Trigonal Zn3SiO5 from first principles

This crystal was modelled from Ca3SiO5 (R3m) by replacing Ca by Zn.

How was it computed?
Structure relaxed by PBE in the program Quantum ESPRESSO. Also run on that structure: the hybrid HSE06@PBE (GPAW). Relaxed separately: the machine-learned potential SevenNet-l3i5.

Computing times, on virtual CPUs of a shared server
Method | k-points | One run
PBE (Quantum ESPRESSO) | 4×4×4 | 3.1 min on 8 CPUs
LAK (VASP) | 4×4×4 | not given
HSE06@PBE (GPAW) | 2×2×2 | not given
SevenNet-l3i5 | n/a | 1.7 s on 1 CPU
One run is the wall time to compute the 27-atom cell from scratch, at fixed geometry with those k-points, plus any analysis of its bands, orbitals and charges, which differs between methods.

A machine-learned potential finds that this structure, once disturbed, distorts and gains at least 31 meV per atom.

Where are the atoms?
Trigonal, R3m (No. 160, hexagonal axes), with a = 6.462 Å, c = 26.412 Å
O 3a (0, 0, 0.9144), 9b (0.1349, 0.2699, 0.2328), 9b (0.5331, 0.0663, 0.1378), 3a (0, 0, 0.7191), 9b (0.3847, 0.1923, 0.3314), 3a (0, 0, 0.1446), 3a (0, 0, 0.5116), 3a (0, 0, 0.6258), 3a (0, 0, 0.4032)
Si 3a (0, 0, 0.7804), 3a (0, 0, 0.9787), 3a (0, 0, 0.2101)
Zn 9b (0.1761, 0.3522, 0.3312), 9b (0.0287, 0.5143, 0.2202), 9b (0.1915, 0.3830, 0.1200)

What does the calculation predict?
Property | Method and value
Band gap (eV) | PBE gives 1.08, HSE06@PBE gives 2.70
Formation energy (eV/atom) | PBE gives −1.686, SevenNet-l3i5 gives −1.707
Volume per atom (Å³) | PBE gives 11.79, SevenNet-l3i5 gives 11.80
Harmonic-mean electron mass (m_e) | PBE gives 0.292

In PBE the gap is indirect; the valence edge is mainly O p; the conduction edge is mainly Zn s and O s.

What is known of its stability?
At 0 K, SevenNet-l3i5 finds it unstable, with imaginary vibration at the zone centre (down to 67i cm⁻¹).